Relaxed structures: MoMn

The crystal structure of MoMn was changed from Cmmm to CuPt type or CsCl type. The composition was held, and the atoms and the lattice relaxed within each structure's symmetry.

MoMn (R-3m), spin-polarized, not the ground state, unstable to distortion according to a learned potential, relaxed in PBEsol (VASP):
{"group": "R-3m", "cell": {"a": 2.681, "c": 12.713}, "sites": [["Mn", "3a", 0, 0, 0], ["Mo", "3b", 0, 0, 0.5]]}

MoMn (Pm-3m), relaxed in PBEsol (VASP):
{"group": "Pm-3m", "cell": {"a": 2.954}, "sites": [["Mn", "1a", 0, 0, 0], ["Mo", "1b", 0.5, 0.5, 0.5]]}
